Relaxed structures: HfZrTiN3

In HfZrTiN3, one N atom in 12 (next to 3 Hf and 3 Zr) was replaced by B, O or As. All runs used one cell of 24 atoms, in which the atoms and the lattice relaxed.

B substituting for N (next to 3 Hf and 3 Zr) in HfZrTiN3 (P3m1), 1 in 12, relaxed in PBE (VASP):
{"group": "P3m1", "cell": {"a": 6.376, "c": 7.74}, "sites": [["B", "1a", 0, 0, 0.3351], ["Hf", "1b", "1/3", "2/3", 0.5078], ["Hf", "3d", 0.3333, 0.1667, 0.5088], ["N", "1b", "1/3", "2/3", 0.9802], ["N", "1c", "2/3", "1/3", 0.6779], ["N", "3d", 0.1683, 0.3365, 0.6749], ["N", "3d", 0.3343, 0.1672, 0.9844], ["N", "3d", 0.5002, 0.0004, 0.3409], ["Ti", "1a", 0, 0, 0.8366], ["Ti", "3d", 0.0003, 0.5002, 0.8352], ["Zr", "1c", "2/3", "1/3", 0.1572], ["Zr", "3d", 0.1672, 0.3344, 0.1574]]}

O substituting for N (next to 3 Hf and 3 Zr) in HfZrTiN3 (P3m1), 1 in 12, relaxed in PBE (VASP):
{"group": "P3m1", "cell": {"a": 6.339, "c": 7.714}, "sites": [["Hf", "1b", "1/3", "2/3", 0.5074], ["Hf", "3d", 0.3417, 0.1708, 0.5115], ["N", "1b", "1/3", "2/3", 0.9817], ["N", "1c", "2/3", "1/3", 0.6757], ["N", "3d", 0.0001, 0.5001, 0.3406], ["N", "3d", 0.1656, 0.3312, 0.6722], ["N", "3d", 0.3318, 0.1659, 0.9855], ["O", "1a", 0, 0, 0.3438], ["Ti", "1a", 0, 0, 0.8348], ["Ti", "3d", 0.5008, 0.0015, 0.8348], ["Zr", "1c", "2/3", "1/3", 0.1589], ["Zr", "3d", 0.1708, 0.3417, 0.1547]]}

As substituting for N (next to 3 Hf and 3 Zr) in HfZrTiN3 (P3m1), 1 in 12, relaxed in PBE (VASP):
{"group": "P3m1", "cell": {"a": 6.466, "c": 7.854}, "sites": [["As", "1a", 0, 0, 0.3325], ["Hf", "1b", "1/3", "2/3", 0.5011], ["Hf", "3d", 0.3506, 0.1753, 0.527], ["N", "1b", "1/3", "2/3", 0.9664], ["N", "1c", "2/3", "1/3", 0.687], ["N", "3d", 0.1677, 0.3355, 0.6741], ["N", "3d", 0.3348, 0.1674, 0.9854], ["N", "3d", 0.5009, 0.0019, 0.3431], ["Ti", "1a", 0, 0, 0.8368], ["Ti", "3d", 0.0006, 0.5003, 0.835], ["Zr", "1c", "2/3", "1/3", 0.164], ["Zr", "3d", 0.1776, 0.3552, 0.1395]]}
